Relaxed structures: NbN

The amount of Ta in NbN was varied, by putting it in place of one Nb atom in cells of 36, 16 and 8 atoms. In each cell the atoms and the lattice relaxed.

NbN (P-6m2), relaxed in optB88-vdW (Quantum ESPRESSO):
{"group": "P-6m2", "cell": {"a": 2.962, "c": 2.886}, "sites": [["N", "1a", 0, 0, 0], ["Nb", "1d", "1/3", "2/3", 0.5]]}

Ta substituting for Nb in NbN (P-6m2), 5.56% Ta, relaxed in r2SCAN (VASP):
{"group": "R3m", "cell": {"a": 8.856, "c": 17.263}, "sites": [["N", "9b", 0.2207, 0.1103, 0.8886], ["N", "9b", 0.2207, 0.1103, 0.7225], ["N", "9b", 0.2221, 0.1111, 0.3888], ["N", "9b", 0.2222, 0.1111, 0.0556], ["N", "9b", 0.2222, 0.1111, 0.5555], ["N", "9b", 0.2222, 0.1111, 0.2223], ["Nb", "3a", 0, 0, 0.139], ["Nb", "3a", 0, 0, 0.3056], ["Nb", "3a", 0, 0, 0.4721], ["Nb", "3a", 0, 0, 0.6386], ["Nb", "3a", 0, 0, 0.9725], ["Nb", "18c", 0.0001, 0.3334, 0.6389], ["Nb", "18c", 0.0003, 0.3336, 0.8056], ["Ta", "3a", 0, 0, 0.8056]]}

Ta substituting for Nb in NbN (P-6m2), 12.5% Ta, relaxed in r2SCAN (VASP):
{"group": "P-6m2", "cell": {"a": 5.902, "c": 5.757}, "sites": [["N", "2g", 0, 0, 0.2495], ["N", "6n", 0.0022, 0.5011, 0.2507], ["Nb", "1c", "1/3", "2/3", 0], ["Nb", "3j", 0.3332, 0.1666, 0], ["Nb", "3k", 0.3325, 0.1662, 0.5], ["Ta", "1d", "1/3", "2/3", 0.5]]}

Ta substituting for Nb in NbN (P-6m2), 25% Ta, relaxed in r2SCAN (VASP):
8
Lattice="-2.9499 0 -2.8797 2.9499 0 -2.8797 0 -5.1088 -2.8797" pbc="T T T"
N 0 -3.417 -5.759
Ta -1.475 -4.258 -4.32
Nb 1.475 -4.262 -4.32
Nb -0.003 -1.7 -4.32
N 0 -3.417 -2.88
N -1.475 -0.84 -2.873
N 1.475 -0.84 -2.887
Nb 0.003 -1.7 -1.44

Ta substituting for Nb in NbN (P-6m2), 25% Ta, relaxed in optB88-vdW (Quantum ESPRESSO):
8
Lattice="-2.9589 0 -2.8896 2.9589 0 -2.8896 0 -5.125 -2.8896" pbc="T T T"
N 0 -3.428 -5.779
Ta -1.479 -4.271 -4.334
Nb 1.479 -4.275 -4.334
Nb -0.004 -1.706 -4.334
N 0 -3.428 -2.89
N -1.479 -0.843 -2.882
N 1.479 -0.843 -2.897
Nb 0.004 -1.706 -1.445
